Computed properties of MgTaIrZn (F-43m)

This crystal was built from MgTiIrZn (F-43m) by replacing Ti by Ta.

r2SCAN: meta-GGA DFT (our DFT code), gave the structure
HSE06: hybrid DFT (our DFT code), at the r2SCAN geometry
PBEsol: plane-wave DFT (our DFT code), relaxed for itself
RPA@r2SCAN: random-phase approximation (VASP), at the r2SCAN geometry

Computing times, on virtual CPUs of a shared AMD EPYC server
Method | k-points | One run
r2SCAN (our DFT code) | 11×11×11 | 32 s on 1 CPU
PBEsol (our DFT code) | 11×11×11 | 19 s on 1 CPU
r2SCAN-L (VASP) | 11×11×11 | not given
MS2 (GPAW) | 11×11×11 | not given
HSE06 (our DFT code) | 10×10×10 | 37 s on 6 CPUs
RPA@r2SCAN (VASP) | n/a | not given
One run is the wall time to compute the 4-atom cell from scratch, at fixed geometry with those k-points, plus any analysis of its bands, orbitals and charges, which differs between methods. The RPA's time for a cell covers about twenty starts of its program, on the primitive cell and several k-meshes, which count as one run.

Spin-orbit coupling is left out of the properties listed below, though the crystal holds Ir. The RPA's numerical error is about 5 meV per atom in a crystal with a clear gap and 15 in one without, or at times three times that, so it doesn't resolve smaller differences.

data_MgTaIrZn
_symmetry_space_group_name_H-M 'F-43m'
_symmetry_Int_Tables_number 216
_cell_length_a 6.286
_cell_length_b 6.286
_cell_length_c 6.286
_cell_angle_alpha 90
_cell_angle_beta 90
_cell_angle_gamma 90
loop_
_atom_site_label
_atom_site_fract_x
_atom_site_fract_y
_atom_site_fract_z
Mg1 0 0 0
Ta1 0 0 0.5
Zn1 0.25 0.25 0.75
Ir1 0.25 0.25 0.25

Property | Method and value
Band gap (eV) | r2SCAN gives 0.09, HSE06 gives 0.32, PBEsol gives 0.02
Formation energy (eV/atom) | r2SCAN gives −0.371, PBEsol gives −0.301, RPA@r2SCAN gives −0.337
Volume per atom (Å³) | r2SCAN gives 15.52, PBEsol gives 15.35
Bulk modulus (GPa) | PBEsol gives 178
Harmonic-mean electron mass (m_e) | HSE06 gives 0.468
Harmonic-mean hole mass (m_e) | HSE06 gives 0.52
Shear modulus (GPa) | PBEsol gives 63
Debye temperature from elasticity (K) | PBEsol gives 301
Highest TO phonon at Γ (cm⁻¹) | PBEsol gives 309

At 0 K, PBEsol finds no imaginary vibration at the zone centre.